Computed properties of Pd6Pt2Zn3Cd (I4mm)

This crystal was modelled from Pd3AuZn2 (P4/mmm) by replacing Au by Pt, then replacing 25% of the Zn by Cd in an ordered pattern.

How was it computed?
r2SCAN: meta-GGA DFT, gave the structure
HSEsol: hybrid DFT, relaxed for itself
PBEsol: plane-wave DFT, relaxed for itself

Computing times, on virtual CPUs of a shared AMD EPYC server
Method | k-points | One run
r2SCAN | 8×8×8 | 3.1 min on 1 CPU
PBEsol | 8×8×8 | 1.8 min on 1 CPU
r2SCAN+SOC | 8×8×8 | 97 s on 4 CPUs
HSEsol | 8×8×8 | 80 s on 16 CPUs
One run is the wall time to compute the 12-atom cell from scratch, at fixed geometry with those k-points, plus any analysis of its bands, orbitals and charges, which differs between methods.

HSEsol tends to make a metal's bands too wide and its moments too large, so a GGA is often nearer to measurement. HSEsol is HSE06's screened hybrid on PBEsol in place of PBE. The density of states is a broadened average over interpolated bands, and can be 20% or more from the value at the Fermi level itself.

What does the calculation predict?
Property | r2SCAN | HSEsol | PBEsol
Formation energy (eV/atom) | −0.385 | n/a | −0.362
Volume per atom (Å³) | 14.78 | 14.40 | 14.49
Bulk modulus (GPa) | 173 | n/a | 185
Density of states within 0.4 eV of E_F (states/eV per atom) | 0.62 | 0.37 | 0.70
Shear modulus (GPa) | 59 | n/a | 64
Debye temperature from elasticity (K) | 297 | n/a | 307

It has no band gap in r2SCAN, and the states at the Fermi level are mainly Pt d and Pd d. It has none in HSEsol either.

What is known of its stability?
At 0 K, the machine-learned potential PET-OMat-S finds no imaginary vibration in a supercell of 48 atoms.

Where are the atoms?
{"space_group": "I4mm (No. 107)", "abc_angstrom": [4.047, 4.047, 21.664], "angles": [90, 90, 90], "sites": [["Cd", "2a", 0, 0, 0.0799], ["Zn", "2a", 0, 0, 0.5823], ["Zn", "2a", 0, 0, 0.4165], ["Zn", "2a", 0, 0, 0.9164], ["Pd", "4b", 0, 0.5, 0.4935], ["Pd", "4b", 0, 0.5, 0.1638], ["Pd", "4b", 0, 0.5, 0.3425], ["Pt", "2a", 0, 0, 0.2527], ["Pt", "2a", 0, 0, 0.7526]]}